Relaxed structures: Ag

The outermost plane of Ag on both faces of a (0001) film of Ag was replaced by Cu, Pd or Au. The film has 3 atoms in its cell. They relaxed, at the in-plane lattice that an earlier step gave it.

A (0001) film of Ag, about 7 Å thick, relaxed in PBEsol (GPAW):
3
Lattice="2.8521 0 0 -1.4261 2.47 0 0 0 17.7227" pbc="T T F"
Ag 1.426 0.823 6.528
Ag 0 0 8.861
Ag 0 1.647 11.195

A (0001) film of Ag, about 7 Å thick, with Cu for the outermost Ag, relaxed in PBEsol (GPAW):
3
Lattice="2.8521 0 0 -1.4261 2.47 0 0 0 17.6666" pbc="T T F"
Cu 1.426 0.823 6.748
Ag 0 0 8.833
Cu 0 1.647 10.919

A (0001) film of Ag, about 7 Å thick, with Pd for the outermost Ag, relaxed in PBEsol (GPAW):
3
Lattice="2.8521 0 0 -1.4261 2.47 0 0 0 17.6666" pbc="T T F"
Pd 1.426 0.823 6.587
Ag 0 0 8.833
Pd 0 1.647 11.079

A (0001) film of Ag, about 7 Å thick, with Au for the outermost Ag, relaxed in PBEsol (GPAW):
3
Lattice="2.8521 0 0 -1.4261 2.47 0 0 0 17.6666" pbc="T T F"
Au 1.426 0.823 6.472
Ag 0 0 8.833
Au 0 1.647 11.194
